Relaxed structures: Co8N

Films of Co8N with (111) faces were cut to different thicknesses. Each has the bulk's composition, and bare surfaces. The in-plane lattice was held at the bulk's, and all atoms relaxed.

The (111) surface of Co8N (Fm-3m), 4.1 Å film, spin-polarized, relaxed in PBEsol:
9
Lattice="5.0141 0 0 -2.5071 4.3423 0 0 0 15.1231" pbc="T T F"
Co 0 0 6.547
Co 2.507 0.102 6.588
Co 1.342 2.12 6.588
Co 3.672 2.12 6.588
N 0 2.895 7.562
Co 0 1.345 8.535
Co -1.342 3.67 8.535
Co 1.342 3.67 8.535
Co 2.507 1.447 8.576

The (111) surface of Co8N (Fm-3m), 8.2 Å film, spin-polarized, relaxed in PBEsol:
18
Lattice="5.0141 0 0 -2.5071 4.3423 0 0 0 19.2171" pbc="T T F"
Co 0 0 6.552
Co 2.507 0.104 6.57
Co 1.343 2.119 6.57
Co 3.671 2.119 6.57
N 0 2.895 7.516
Co 0 1.394 8.602
Co 2.507 1.447 8.581
Co -1.3 3.645 8.602
Co 1.3 3.645 8.602
Co 1.207 0.697 10.615
Co 3.807 0.697 10.615
Co 0 2.895 10.636
Co 2.507 2.948 10.615
N 2.507 1.447 11.701
Co -1.164 2.223 12.647
Co 1.164 2.223 12.647
Co 0 4.239 12.647
Co 0 0 12.665

The (111) surface of Co8N (Fm-3m), 12.3 Å film, spin-polarized, relaxed in PBEsol:
27
Lattice="5.0141 0 0 -2.5071 4.3423 0 0 0 23.3111" pbc="T T F"
Co 0 0 6.55
Co 2.507 0.103 6.576
Co 1.343 2.12 6.576
Co 3.671 2.12 6.576
N 0 2.895 7.516
Co 0 1.395 8.612
Co 2.507 1.447 8.579
Co -1.299 3.645 8.612
Co 1.299 3.645 8.612
Co 1.205 0.696 10.601
Co 3.809 0.696 10.601
Co 0 2.895 10.621
Co 2.507 2.951 10.601
N 2.507 1.447 11.656
Co 0 0 12.69
Co -1.205 2.199 12.71
Co 1.205 2.199 12.71
Co 0 4.286 12.71
Co 2.507 1.447 14.732
Co 0 1.5 14.699
Co -1.208 3.592 14.699
Co 1.208 3.592 14.699
N 0 0 15.795
Co 1.343 0.775 16.735
Co 3.671 0.775 16.735
Co 2.507 2.792 16.735
Co 0 2.895 16.761

The (111) surface of Co8N (Fm-3m), 16.4 Å film, spin-polarized, relaxed in PBEsol:
36
Lattice="5.0141 0 0 -2.5071 4.3423 0 0 0 27.4051" pbc="T T F"
Co 0 0 6.552
Co 2.507 0.102 6.58
Co 1.342 2.12 6.58
Co 3.672 2.12 6.58
N 0 2.895 7.519
Co 0 1.394 8.614
Co 2.507 1.447 8.581
Co -1.299 3.645 8.614
Co 1.299 3.645 8.614
Co 1.206 0.696 10.603
Co 3.808 0.696 10.603
Co 0 2.895 10.622
Co 2.507 2.95 10.603
N 2.507 1.447 11.653
Co 0 0 12.682
Co -1.206 2.199 12.718
Co 1.206 2.199 12.718
Co 0 4.287 12.718
Co 2.507 1.447 14.723
Co 0 1.502 14.687
Co -1.206 3.591 14.687
Co 1.206 3.591 14.687
N 0 0 15.752
Co 1.301 0.751 16.802
Co 3.713 0.751 16.802
Co 2.507 2.84 16.802
Co 0 2.895 16.783
Co 0 0 18.825
Co 2.507 0.053 18.791
Co 1.299 2.145 18.791
Co 3.715 2.145 18.791
N 0 2.895 19.886
Co 0 1.346 20.825
Co -1.342 3.67 20.825
Co 1.342 3.67 20.825
Co 2.507 1.447 20.853
